Relaxed structures: VPtS3Se

In VPtS3Se, every Pt atom was replaced by Ti, Sn or Hf. Each began in the structure of VPtS3Se, and the atoms and the lattice relaxed within its symmetry.

VPtS3Se (P3m1), spin-polarized, relaxed in rVV10 (our DFT code):
{"group": "P3m1", "cell": {"a": 3.518, "c": 11.075}, "sites": [["Pt", "1b", "1/3", "2/3", 0.995], ["S", "1a", 0, 0, 0.8775], ["S", "1c", "2/3", "1/3", 0.1124], ["S", "1c", "2/3", "1/3", 0.6299], ["Se", "1a", 0, 0, 0.3711], ["V", "1b", "1/3", "2/3", 0.5141]]}

VPtS3Se (P3m1), spin-polarized, relaxed in LDA (VASP):
{"group": "P3m1", "cell": {"a": 3.419, "c": 10.328}, "sites": [["Pt", "1b", "1/3", "2/3", 0.997], ["S", "1a", 0, 0, 0.8731], ["S", "1c", "2/3", "1/3", 0.1204], ["S", "1c", "2/3", "1/3", 0.6354], ["Se", "1a", 0, 0, 0.363], ["V", "1b", "1/3", "2/3", 0.5112]]}

VPtS3Se (P3m1), spin-polarized, relaxed in r2SCAN+D3(BJ) (our DFT code):
{"group": "P3m1", "cell": {"a": 3.456, "c": 11.125}, "sites": [["Pt", "1b", "1/3", "2/3", 0.9942], ["S", "1a", 0, 0, 0.8794], ["S", "1c", "2/3", "1/3", 0.1091], ["S", "1c", "2/3", "1/3", 0.6294], ["Se", "1a", 0, 0, 0.3738], ["V", "1b", "1/3", "2/3", 0.5142]]}

VTiS3Se (P3m1), spin-polarized, relaxed in rVV10 (our DFT code):
{"group": "P3m1", "cell": {"a": 3.398, "c": 11.677}, "sites": [["S", "1a", 0, 0, 0.8717], ["S", "1c", "2/3", "1/3", 0.1188], ["S", "1c", "2/3", "1/3", 0.6277], ["Se", "1a", 0, 0, 0.3737], ["Ti", "1b", "1/3", "2/3", 0.9952], ["V", "1b", "1/3", "2/3", 0.513]]}

VTiS3Se (P3m1), spin-polarized, relaxed in LDA (VASP) (doubtful):
{"group": "P3m1", "cell": {"a": 3.246, "c": 11.171}, "sites": [["S", "1a", 0, 0, 0.8648], ["S", "1c", "2/3", "1/3", 0.1252], ["S", "1c", "2/3", "1/3", 0.6341], ["Se", "1a", 0, 0, 0.3687], ["Ti", "1b", "1/3", "2/3", 0.9952], ["V", "1b", "1/3", "2/3", 0.5119]]}

VTiS3Se (P3m1), spin-polarized, relaxed in r2SCAN+D3(BJ) (our DFT code):
{"group": "P3m1", "cell": {"a": 3.364, "c": 11.596}, "sites": [["S", "1a", 0, 0, 0.8727], ["S", "1c", "2/3", "1/3", 0.1179], ["S", "1c", "2/3", "1/3", 0.6266], ["Se", "1a", 0, 0, 0.3753], ["Ti", "1b", "1/3", "2/3", 0.9952], ["V", "1b", "1/3", "2/3", 0.5124]]}

VTiS3Se (P3m1), spin-polarized, relaxed in SCAN+rVV10 (VASP):
{"group": "P3m1", "cell": {"a": 3.372, "c": 11.69}, "sites": [["S", "1a", 0, 0, 0.8755], ["S", "1c", "2/3", "1/3", 0.1183], ["S", "1c", "2/3", "1/3", 0.6235], ["Se", "1a", 0, 0, 0.3746], ["Ti", "1b", "1/3", "2/3", 0.9972], ["V", "1b", "1/3", "2/3", 0.5108]]}

VSnS3Se (P3m1), spin-polarized, unstable to distortion according to a learned potential, relaxed in rVV10 (our DFT code):
{"group": "P3m1", "cell": {"a": 3.584, "c": 11.739}, "sites": [["S", "1a", 0, 0, 0.8641], ["S", "1c", "2/3", "1/3", 0.1269], ["S", "1c", "2/3", "1/3", 0.6197], ["Se", "1a", 0, 0, 0.3802], ["Sn", "1b", "1/3", "2/3", 0.9952], ["V", "1b", "1/3", "2/3", 0.5139]]}

VSnS3Se (P3m1), spin-polarized, unstable to distortion according to a learned potential, relaxed in LDA (VASP):
{"group": "P3m1", "cell": {"a": 3.459, "c": 11.358}, "sites": [["S", "1a", 0, 0, 0.86], ["S", "1c", "2/3", "1/3", 0.1301], ["S", "1c", "2/3", "1/3", 0.6233], ["Se", "1a", 0, 0, 0.3784], ["Sn", "1b", "1/3", "2/3", 0.9948], ["V", "1b", "1/3", "2/3", 0.5134]]}

VSnS3Se (P3m1), spin-polarized, unstable to distortion according to a learned potential, relaxed in r2SCAN+D3(BJ) (our DFT code):
{"group": "P3m1", "cell": {"a": 3.524, "c": 11.836}, "sites": [["S", "1a", 0, 0, 0.8674], ["S", "1c", "2/3", "1/3", 0.1224], ["S", "1c", "2/3", "1/3", 0.6187], ["Se", "1a", 0, 0, 0.3827], ["Sn", "1b", "1/3", "2/3", 0.9948], ["V", "1b", "1/3", "2/3", 0.5139]]}

VSnS3Se (P3m1), spin-polarized, unstable to distortion according to a learned potential, relaxed in SCAN+rVV10 (VASP):
{"group": "P3m1", "cell": {"a": 3.53, "c": 11.927}, "sites": [["S", "1a", 0, 0, 0.8683], ["S", "1c", "2/3", "1/3", 0.1212], ["S", "1c", "2/3", "1/3", 0.6178], ["Se", "1a", 0, 0, 0.384], ["Sn", "1b", "1/3", "2/3", 0.9945], ["V", "1b", "1/3", "2/3", 0.5142]]}

VHfS3Se (P3m1), spin-polarized, relaxed in rVV10 (our DFT code):
{"group": "P3m1", "cell": {"a": 3.542, "c": 11.743}, "sites": [["Hf", "1b", "1/3", "2/3", 0.9953], ["S", "1a", 0, 0, 0.8667], ["S", "1c", "2/3", "1/3", 0.1241], ["S", "1c", "2/3", "1/3", 0.6212], ["Se", "1a", 0, 0, 0.379], ["V", "1b", "1/3", "2/3", 0.5137]]}

VHfS3Se (P3m1), spin-polarized, relaxed in LDA (VASP):
{"group": "P3m1", "cell": {"a": 3.398, "c": 11.291}, "sites": [["Hf", "1b", "1/3", "2/3", 0.9956], ["S", "1a", 0, 0, 0.8609], ["S", "1c", "2/3", "1/3", 0.1305], ["S", "1c", "2/3", "1/3", 0.6261], ["Se", "1a", 0, 0, 0.3746], ["V", "1b", "1/3", "2/3", 0.5122]]}

VHfS3Se (P3m1), spin-polarized, relaxed in r2SCAN+D3(BJ) (our DFT code):
{"group": "P3m1", "cell": {"a": 3.504, "c": 11.737}, "sites": [["Hf", "1b", "1/3", "2/3", 0.9953], ["S", "1a", 0, 0, 0.8684], ["S", "1c", "2/3", "1/3", 0.1224], ["S", "1c", "2/3", "1/3", 0.6199], ["Se", "1a", 0, 0, 0.3807], ["V", "1b", "1/3", "2/3", 0.5133]]}

VHfS3Se (P3m1), spin-polarized, relaxed in SCAN+rVV10 (VASP):
{"group": "P3m1", "cell": {"a": 3.5, "c": 11.792}, "sites": [["Hf", "1b", "1/3", "2/3", 0.9967], ["S", "1a", 0, 0, 0.8713], ["S", "1c", "2/3", "1/3", 0.1223], ["S", "1c", "2/3", "1/3", 0.6182], ["Se", "1a", 0, 0, 0.3797], ["V", "1b", "1/3", "2/3", 0.5119]]}

VSnS3Se (P3m1), held on the lattice of VPtS3Se, spin-polarized, relaxed in rVV10 (our DFT code):
{"group": "P3m1", "cell": {"a": 3.518, "c": 11.076}, "sites": [["S", "1a", 0, 0, 0.8567], ["S", "1c", "2/3", "1/3", 0.1358], ["S", "1c", "2/3", "1/3", 0.6267], ["Se", "1a", 0, 0, 0.3723], ["Sn", "1b", "1/3", "2/3", 0.9958], ["V", "1b", "1/3", "2/3", 0.5128]]}

VSnS3Se (P3m1), held on the lattice of VPtS3Se, spin-polarized, relaxed in LDA (VASP):
{"group": "P3m1", "cell": {"a": 3.419, "c": 10.327}, "sites": [["S", "1a", 0, 0, 0.8494], ["S", "1c", "2/3", "1/3", 0.1445], ["S", "1c", "2/3", "1/3", 0.6327], ["Se", "1a", 0, 0, 0.3664], ["Sn", "1b", "1/3", "2/3", 0.9961], ["V", "1b", "1/3", "2/3", 0.511]]}

VSnS3Se (P3m1), held on the lattice of VPtS3Se, spin-polarized, relaxed in r2SCAN+D3(BJ) (our DFT code):
{"group": "P3m1", "cell": {"a": 3.456, "c": 11.122}, "sites": [["S", "1a", 0, 0, 0.8593], ["S", "1c", "2/3", "1/3", 0.1322], ["S", "1c", "2/3", "1/3", 0.6262], ["Se", "1a", 0, 0, 0.3743], ["Sn", "1b", "1/3", "2/3", 0.9954], ["V", "1b", "1/3", "2/3", 0.5126]]}

VSnS3Se (P3m1), held on the lattice of VPtS3Se, spin-polarized, relaxed in SCAN+rVV10 (VASP):
{"group": "P3m1", "cell": {"a": 3.448, "c": 11.284}, "sites": [["S", "1a", 0, 0, 0.8604], ["S", "1c", "2/3", "1/3", 0.1304], ["S", "1c", "2/3", "1/3", 0.6255], ["Se", "1a", 0, 0, 0.3757], ["Sn", "1b", "1/3", "2/3", 0.9951], ["V", "1b", "1/3", "2/3", 0.5129]]}
